Crystal record: Mn3CoNi8 (Pmmm)

Mn3CoNi8 was built from Fe3CoNi8 (Pmmm; itself made from Ni3Fe by substitution) by replacing Fe by Mn.

Structure relaxed by PBEsol in the program VASP. Relaxed separately: the machine-learned potential PET-OMat-S.

Computing times, on virtual CPUs of a shared server
Method | k-points | One run
PBEsol (VASP) | 9×9×3 | 3 min on 12 CPUs
PET-OMat-S | n/a | under 1 s on 1 CPU
One run is the wall time to compute the 12-atom cell from scratch, at fixed geometry with those k-points, plus any analysis of its bands, orbitals and charges, which differs between methods.

The density of states is a broadened average over interpolated bands, and can be 20% or more from the value at the Fermi level itself. The formation energy's elemental references include antiferromagnetic fcc Mn. The spins were started parallel, and another order may lie lower.

The crystal is orthorhombic (Pmmm). Its primitive cell in extended XYZ format, in Å:
12
Lattice="3.4855 0 0 0 3.5255 0 0 0 10.4623" pbc="T T T"
Mn 0 0 6.952
Mn 0 0 0
Mn 0 0 3.511
Co 1.743 0 5.231
Ni 0 1.763 8.705
Ni 1.743 1.763 6.966
Ni 1.743 0 8.707
Ni 0 1.763 1.757
Ni 1.743 1.763 0
Ni 1.743 0 1.755
Ni 0 1.763 5.231
Ni 1.743 1.763 3.496

Property | PBEsol | PET-OMat-S
Formation energy (eV/atom) | −0.064 | −0.101
Spin moment per atom (μB) | 1.15 | n/a
Volume per atom (Å³) | 10.71 | 11.24
Bulk modulus (GPa) | n/a | 172
Density of states within 0.4 eV of E_F (states/eV per atom) | 1.12 | n/a

It has no band gap in PBEsol, and the states at the Fermi level are mainly Ni d and Mn d.

At 0 K, PET-OMat-S finds no imaginary vibration in a supercell of 48 atoms.